Relaxed structures: MoReS4

In MoReS4, every Re atom was replaced by Nb or W. Each began in the structure of MoReS4, and the atoms and the lattice relaxed within its symmetry.

MoNbS4 (P-6m2), held on the lattice of MoReS4, relaxed in PBE+D3(BJ) (GPAW):
{"group": "P-6m2", "cell": {"a": 3.139, "c": 11.925}, "sites": [["Mo", "1b", 0, 0, 0.5], ["Nb", "1c", "1/3", "2/3", 0], ["S", "2g", 0, 0, 0.1359], ["S", "2h", "1/3", "2/3", 0.3688]]}
